Relaxed structures: Hf2O

The outermost plane of Hf on both faces of a (001) film of Hf2O was replaced by Ti or Zr. The film has 15 atoms in its cell. They relaxed, at the in-plane lattice that an earlier step gave it.

A (001) film of Hf2O, about 8 Å thick, relaxed in PBEsol:
15
Lattice="5.0409 0 0 0 5.658 0 0 0 19.2891" pbc="T T F"
Hf 3.62 1.034 6.633
O 2.52 2.829 6.605
Hf 1.421 4.624 6.633
O 0 0 7.98
Hf 1.179 1.888 8.057
Hf 3.862 3.77 8.057
Hf 3.692 0.916 9.645
O 2.52 2.829 9.645
Hf 1.349 4.742 9.645
Hf 1.179 1.888 11.232
Hf 3.862 3.77 11.232
O 0 0 11.309
Hf 3.62 1.034 12.656
O 2.52 2.829 12.684
Hf 1.421 4.624 12.656

A (001) film of Hf2O, about 8 Å thick, relaxed in r2SCAN:
15
Lattice="5.0409 0 0 0 5.658 0 0 0 19.2891" pbc="T T F"
Hf 3.628 1.037 6.59
O 2.52 2.829 6.592
Hf 1.413 4.621 6.59
O 0 0 7.961
Hf 1.179 1.887 8.034
Hf 3.862 3.771 8.034
Hf 3.7 0.927 9.645
O 2.52 2.829 9.645
Hf 1.341 4.731 9.645
O 0 0 11.328
Hf 1.179 1.887 11.255
Hf 3.862 3.771 11.255
Hf 3.628 1.037 12.699
O 2.52 2.829 12.697
Hf 1.413 4.621 12.699

A (001) film of Hf2O, about 8 Å thick, with Ti for the outermost Hf, relaxed in PBEsol:
15
Lattice="5.0409 0 0 0 5.658 0 0 0 19.0788" pbc="T T F"
O 2.52 2.829 6.594
Ti 3.578 1.062 6.681
Ti 1.463 4.596 6.681
O 0 0 7.815
Hf 1.174 1.866 7.954
Hf 3.867 3.791 7.954
Hf 3.7 0.92 9.539
O 2.52 2.829 9.539
Hf 1.341 4.738 9.539
Hf 1.174 1.866 11.125
Hf 3.867 3.791 11.125
O 0 0 11.263
Ti 3.578 1.062 12.397
Ti 1.463 4.596 12.397
O 2.52 2.829 12.485

A (001) film of Hf2O, about 8 Å thick, with Ti for the outermost Hf, relaxed in r2SCAN:
15
Lattice="5.0409 0 0 0 5.658 0 0 0 19.0788" pbc="T T F"
Ti 3.58 1.067 6.639
O 2.52 2.829 6.569
Ti 1.461 4.591 6.639
O 0 0 7.78
Hf 1.177 1.871 7.936
Hf 3.864 3.787 7.936
Hf 3.71 0.922 9.539
O 2.52 2.829 9.539
Hf 1.331 4.736 9.539
Hf 1.177 1.871 11.142
Hf 3.864 3.787 11.142
O 0 0 11.299
Ti 3.58 1.067 12.439
Ti 1.461 4.591 12.439
O 2.52 2.829 12.509

A (001) film of Hf2O, about 8 Å thick, with Zr for the outermost Hf, relaxed in PBEsol:
15
Lattice="5.0409 0 0 0 5.658 0 0 0 19.0788" pbc="T T F"
Zr 3.631 1.022 6.51
O 2.52 2.829 6.538
Zr 1.41 4.636 6.51
O 0 0 7.901
Hf 1.181 1.887 7.954
Hf 3.86 3.771 7.954
Hf 3.691 0.916 9.539
O 2.52 2.829 9.539
Hf 1.35 4.742 9.539
Hf 1.181 1.887 11.125
Hf 3.86 3.771 11.125
O 0 0 11.178
O 2.52 2.829 12.541
Zr 3.631 1.022 12.569
Zr 1.41 4.636 12.569

A (001) film of Hf2O, about 8 Å thick, with Zr for the outermost Hf, relaxed in r2SCAN:
15
Lattice="5.0409 0 0 0 5.658 0 0 0 19.0788" pbc="T T F"
Zr 3.641 1.028 6.459
O 2.52 2.829 6.522
Zr 1.4 4.63 6.459
O 0 0 7.881
Hf 1.183 1.888 7.935
Hf 3.858 3.77 7.935
Hf 3.703 0.923 9.539
O 2.52 2.829 9.539
Hf 1.338 4.735 9.539
Hf 1.183 1.888 11.144
Hf 3.858 3.77 11.144
O 0 0 11.198
Zr 3.641 1.028 12.619
O 2.52 2.829 12.557
Zr 1.4 4.63 12.619
